Relaxed structures: In4GaP4As

In In4GaP4As, every In atom was replaced by Al or Sb. Each began in the structure of In4GaP4As, and the atoms and the lattice relaxed within its symmetry.

Al4GaP4As (Imm2), relaxed in r2SCAN:
{"group": "Imm2", "cell": {"a": 3.899, "b": 3.899, "c": 27.557}, "sites": [["Al", "2a", 0, 0, 0.0002], ["Al", "2a", 0, 0, 0.1971], ["Al", "2a", 0, 0, 0.4015], ["Al", "2a", 0, 0, 0.8026], ["As", "2b", 0, 0.5, 0.7498], ["Ga", "2a", 0, 0, 0.5986], ["P", "2b", 0, 0.5, 0.1479], ["P", "2b", 0, 0.5, 0.3521], ["P", "2b", 0, 0.5, 0.5493], ["P", "2b", 0, 0.5, 0.9509]]}

Al4GaP4As (Imm2), relaxed in PBEsol:
{"group": "Imm2", "cell": {"a": 3.893, "b": 3.893, "c": 27.514}, "sites": [["Al", "2b", 0, 0.5, 0.0003], ["Al", "2b", 0, 0.5, 0.1969], ["Al", "2b", 0, 0.5, 0.4016], ["Al", "2b", 0, 0.5, 0.8027], ["As", "2a", 0, 0, 0.7498], ["Ga", "2b", 0, 0.5, 0.5985], ["P", "2a", 0, 0, 0.1477], ["P", "2a", 0, 0, 0.3522], ["P", "2a", 0, 0, 0.5494], ["P", "2a", 0, 0, 0.9509]]}

Sb4GaP4As (Imm2), unstable to distortion according to a learned potential, relaxed in PBEsol:
{"group": "Imm2", "cell": {"a": 3.804, "b": 3.814, "c": 35.686}, "sites": [["As", "2a", 0, 0, 0.7454], ["Ga", "2b", 0, 0.5, 0.5989], ["P", "2a", 0, 0, 0.1375], ["P", "2a", 0, 0, 0.3514], ["P", "2a", 0, 0, 0.5606], ["P", "2a", 0, 0, 0.955], ["Sb", "2b", 0, 0.5, 0.0096], ["Sb", "2b", 0, 0.5, 0.1877], ["Sb", "2b", 0, 0.5, 0.4033], ["Sb", "2b", 0, 0.5, 0.8006]]}

Sb4GaP4As (Imm2), held on the lattice of In4GaP4As, relaxed in r2SCAN:
{"group": "Imm2", "cell": {"a": 4.134, "b": 4.135, "c": 29.375}, "sites": [["As", "2b", 0, 0.5, 0.7404], ["Ga", "2a", 0, 0, 0.5937], ["P", "2b", 0, 0.5, 0.13], ["P", "2b", 0, 0.5, 0.3549], ["P", "2b", 0, 0.5, 0.5587], ["P", "2b", 0, 0.5, 0.9672], ["Sb", "2a", 0, 0, 0.0131], ["Sb", "2a", 0, 0, 0.1805], ["Sb", "2a", 0, 0, 0.4099], ["Sb", "2a", 0, 0, 0.8015]]}

Sb4GaP4As (Imm2), held on the lattice of In4GaP4As, relaxed in PBEsol:
{"group": "Imm2", "cell": {"a": 4.119, "b": 4.12, "c": 29.216}, "sites": [["As", "2b", 0, 0.5, 0.7401], ["Ga", "2a", 0, 0, 0.595], ["P", "2b", 0, 0.5, 0.1306], ["P", "2b", 0, 0.5, 0.3543], ["P", "2b", 0, 0.5, 0.5604], ["P", "2b", 0, 0.5, 0.9654], ["Sb", "2a", 0, 0, 0.0135], ["Sb", "2a", 0, 0, 0.1807], ["Sb", "2a", 0, 0, 0.4089], ["Sb", "2a", 0, 0, 0.801]]}
